Orthorhombic HgZn2O3 from first principles

The starting structure is a calculated one from the Alexandria database (agm005849510).

How was it computed?
Structure relaxed by r2SCAN in our DFT code. Relaxed separately: PBEsol (our DFT code) and the machine-learned potential SevenNet-0.

Computing times, on virtual CPUs of a shared AMD EPYC server
Method | k-points | One run
r2SCAN (our DFT code) | 4×4×4 | 2.2 min on 1 CPU
r2SCAN (VASP) | 4×4×4 | not given
PBEsol (our DFT code) | 4×4×4 | 78 s on 1 CPU
r2SCAN+D3(BJ)-ATM (our DFT code) | 4×4×4 | 70 s on 1 CPU
PBEsol0 (VASP) | 2×2×2 | not given
HSE06 (our DFT code) | 2×2×2 | 84 s on 1 CPU
HSE06 (VASP) | 2×2×2 | not given
SevenNet-0 | n/a | under 1 s on 1 CPU
One run is the wall time to compute the 24-atom cell from scratch, at fixed geometry with those k-points, plus any analysis of its bands, orbitals and charges, which differs between methods. Semilocal runs correct the energies, forces and stresses of HSE06 (our DFT code) and HSE06 (VASP) for a coarse k-mesh, and a single run's time leaves them out.

Where are the atoms?
data_HgZn2O3
_symmetry_space_group_name_H-M 'Fdd2'
_symmetry_Int_Tables_number 43
_cell_length_a 6.767
_cell_length_b 20.439
_cell_length_c 9.325
_cell_angle_alpha 90
_cell_angle_beta 90
_cell_angle_gamma 90
loop_
_atom_site_label
_atom_site_fract_x
_atom_site_fract_y
_atom_site_fract_z
O1 0.0016 0.2364 0.3641
O2 0.2733 0.1735 0.1307
O3 0.2227 0.1684 0.6423
Zn1 0 0 0.5056
Zn2 0 0 0.0038
Zn3 0.0007 0.1636 0.5038
Hg1 0.241 0.0785 0.2472

Zn has 4 O at 1.95 to 2.00 Å; Hg has 4 O at 2.23 to 2.28 Å.

What is known of its stability?
At 0 K, PBEsol finds no imaginary vibration at the zone centre.

What does the calculation predict?
Property | r2SCAN | PBEsol | SevenNet-0
Formation energy (eV/atom) | −1.140 | −1.031 | −1.026
Bulk modulus (GPa) | n/a | 123 | 113
Shear modulus (GPa) | n/a | 24 | 28